Relaxed structures: NiCu5

In NiCu5, every Cu atom was replaced by Fe or Co. Each began in the structure of NiCu5, and the atoms and the lattice relaxed within its symmetry.

NiCu5 (P2/m), relaxed in r2SCAN:
{"group": "P2/m", "cell": {"a": 4.332, "b": 2.527, "c": 6.154, "beta": 90.7}, "sites": [["Cu", "1e", 0.5, 0.5, 0], ["Cu", "2m", 0.3323, 0, 0.6665], ["Cu", "2n", 0.1655, 0.5, 0.3299], ["Ni", "1a", 0, 0, 0]]}

NiCu5 (P2/m), relaxed in r2SCAN+rVV10:
{"group": "P2/m", "cell": {"a": 4.315, "b": 2.515, "c": 6.129, "beta": 90.65}, "sites": [["Cu", "1e", 0.5, 0.5, 0], ["Cu", "2m", 0.3323, 0, 0.6665], ["Cu", "2n", 0.1655, 0.5, 0.3301], ["Ni", "1a", 0, 0, 0]]}

NiCu5 (P2/m), relaxed in HSE06:
{"group": "P2/m", "cell": {"a": 4.385, "b": 2.561, "c": 6.23, "beta": 90.82}, "sites": [["Cu", "1e", 0.5, 0.5, 0], ["Cu", "2m", 0.3323, 0, 0.6664], ["Cu", "2n", 0.1647, 0.5, 0.3286], ["Ni", "1a", 0, 0, 0]]}

NiCu5 (P2/m), relaxed in HISS:
{"group": "P2/m", "cell": {"a": 4.374, "b": 2.56, "c": 6.219, "beta": 90.89}, "sites": [["Cu", "1e", 0.5, 0.5, 0], ["Cu", "2m", 0.3322, 0, 0.6665], ["Cu", "2n", 0.1646, 0.5, 0.3284], ["Ni", "1a", 0, 0, 0]]}

NiFe5 (P2/m), spin-polarized, relaxed in PBEsol (doubtful):
{"group": "P2/m", "cell": {"a": 4.293, "b": 2.408, "c": 5.989, "beta": 91.96}, "sites": [["Fe", "1e", 0.5, 0.5, 0], ["Fe", "2m", 0.3373, 0, 0.339], ["Fe", "2n", 0.1659, 0.5, 0.6634], ["Ni", "1a", 0, 0, 0]]}

NiFe5 (P2/m), spin-polarized, relaxed in HSE06:
{"group": "P2/m", "cell": {"a": 4.755, "b": 2.525, "c": 6.23, "beta": 95.52}, "sites": [["Fe", "1e", 0.5, 0.5, 0], ["Fe", "2m", 0.3303, 0, 0.3322], ["Fe", "2n", 0.1666, 0.5, 0.6731], ["Ni", "1a", 0, 0, 0]]}

NiFe5 (P2/m), spin-polarized, relaxed in HISS:
{"group": "P2/m", "cell": {"a": 4.786, "b": 2.55, "c": 6.316, "beta": 94.02}, "sites": [["Fe", "1e", 0.5, 0.5, 0], ["Fe", "2m", 0.3295, 0, 0.343], ["Fe", "2n", 0.164, 0.5, 0.6773], ["Ni", "1a", 0, 0, 0]]}

NiCo5 (P2/m), spin-polarized, relaxed in r2SCAN:
{"group": "P2/m", "cell": {"a": 4.297, "b": 2.467, "c": 6.063, "beta": 90.16}, "sites": [["Co", "1e", 0.5, 0.5, 0], ["Co", "2m", 0.3321, 0, 0.3334], ["Co", "2n", 0.1683, 0.5, 0.6655], ["Ni", "1a", 0, 0, 0]]}

NiCo5 (P2/m), spin-polarized, relaxed in r2SCAN+rVV10:
{"group": "P2/m", "cell": {"a": 4.284, "b": 2.458, "c": 6.041, "beta": 90.21}, "sites": [["Co", "1e", 0.5, 0.5, 0], ["Co", "2m", 0.332, 0, 0.3335], ["Co", "2n", 0.1683, 0.5, 0.6656], ["Ni", "1a", 0, 0, 0]]}

NiCo5 (P2/m), spin-polarized, relaxed in HSE06:
{"group": "P2/m", "cell": {"a": 4.461, "b": 2.515, "c": 6.316, "beta": 90.42}, "sites": [["Co", "1e", 0.5, 0.5, 0], ["Co", "2m", 0.3293, 0, 0.6653], ["Co", "2n", 0.1664, 0.5, 0.3291], ["Ni", "1a", 0, 0, 0]]}

NiCo5 (P2/m), held on the lattice of NiCu5, spin-polarized, relaxed in r2SCAN:
{"group": "P2/m", "cell": {"a": 4.332, "b": 2.527, "c": 6.154, "beta": 90.7}, "sites": [["Co", "1e", 0.5, 0.5, 0], ["Co", "2m", 0.3329, 0, 0.6666], ["Co", "2n", 0.167, 0.5, 0.3345], ["Ni", "1a", 0, 0, 0]]}

NiCo5 (P2/m), held on the lattice of NiCu5, spin-polarized, relaxed in PBEsol:
{"group": "P2/m", "cell": {"a": 4.32, "b": 2.517, "c": 6.134, "beta": 90.63}, "sites": [["Co", "1e", 0.5, 0.5, 0], ["Co", "2m", 0.3331, 0, 0.666], ["Co", "2n", 0.1686, 0.5, 0.3358], ["Ni", "1a", 0, 0, 0]]}

NiCo5 (P2/m), held on the lattice of NiCu5, spin-polarized, relaxed in HSE06:
{"group": "P2/m", "cell": {"a": 4.384, "b": 2.561, "c": 6.229, "beta": 90.81}, "sites": [["Co", "1e", 0.5, 0.5, 0], ["Co", "2m", 0.332, 0, 0.6665], ["Co", "2n", 0.1665, 0.5, 0.3289], ["Ni", "1a", 0, 0, 0]]}
